Relaxed structures: PtSi

A uniaxial stress strained PtSi along [100]. Positive strain is tensile. The atoms and the rest of the lattice relaxed, so that the only stress is the imposed one.

PtSi (Pnma), -1% uniaxial strain along [100], relaxed in PBEsol (VASP):
{"group": "Pnma", "cell": {"a": 5.529, "b": 3.621, "c": 5.929}, "sites": [["Pt", "4c", 0.0017, 0.75, 0.1916], ["Si", "4c", 0.177, 0.25, 0.4151]]}

PtSi (Pnma), +2% uniaxial strain along [100], relaxed in PBEsol (VASP):
{"group": "Pnma", "cell": {"a": 5.696, "b": 3.577, "c": 5.889}, "sites": [["Pt", "4c", 0.0034, 0.75, 0.1925], ["Si", "4c", 0.1784, 0.25, 0.4173]]}

PtSi (Pnma), +2% uniaxial strain along [100], other dimensions held, relaxed in PBEsol (VASP):
{"group": "Pnma", "cell": {"a": 5.696, "b": 3.608, "c": 5.913}, "sites": [["Pt", "4c", 0.005, 0.75, 0.1929], ["Si", "4c", 0.1786, 0.25, 0.4165]]}
